Crystal record: ZrTa3Si4 (Cmc21)

ZrTa3Si4 was built from ZrTi3Si4 (Cmc21; itself made from TiSi by substitution) by replacing Ti by Ta.

VASP relaxed the cell in r2SCAN, with PBE PAW potentials (Si, Zr_sv, Ta_pv), a 450 eV cutoff, Gaussian smearing of 0.1 eV. A copy was also relaxed with PBEsol (VASP) and the machine-learned potential MACE-MPA-0.

Computing times, on virtual CPUs of a shared Intel Xeon server
Method | k-points | One run
r2SCAN (VASP) | 5×5×5 | not given
r2SCAN (GPAW) | 5×5×5 | 15 min on 8 CPUs
PBEsol (VASP) | 5×5×5 | not given
MACE-MPA-0 | n/a | under 1 s on 1 CPU
One run is the wall time to compute the 16-atom cell from scratch, at fixed geometry with those k-points, plus any analysis of its bands, orbitals and charges, which differs between methods.

The density of states is a broadened average over interpolated bands, and can be 20% or more from the value at the Fermi level itself.

Formation energy (eV/atom): r2SCAN gives −0.541, PBEsol gives −0.595, MACE-MPA-0 gives −0.554
Volume per atom (Å³): r2SCAN gives 15.72, PBEsol gives 15.55, MACE-MPA-0 gives 15.72
Bulk modulus (GPa): MACE-MPA-0 gives 179
Density of states within 0.4 eV of E_F (states/eV per atom): r2SCAN gives 0.47, PBEsol gives 0.50

It has no band gap in r2SCAN, and the states at the Fermi level are mainly Ta d.

At 0 K, MACE-MPA-0 finds no imaginary vibration at the zone centre.

The crystal is orthorhombic (Cmc21). Its primitive cell in POSCAR format:
ZrTa3Si4
1.0
3.8075 -5.0402 0
3.8075 5.0402 0
0 0 6.5534
Si Ta Zr
8 6 2
Direct
0.3059 0.6941 0.5577
0.6948 0.8104 0.4575
0.8104 0.6948 0.9575
0.1958 0.8042 0.0281
0.8042 0.1958 0.5281
0.1896 0.3052 0.4575
0.3052 0.1896 0.9575
0.6941 0.3059 0.0577
0.0592 0.9408 0.6753
0.9521 0.5772 0.3227
0.0479 0.4228 0.8227
0.9408 0.0592 0.1753
0.4228 0.0479 0.3227
0.5772 0.9521 0.8227
0.5625 0.4375 0.6786
0.4375 0.5625 0.1786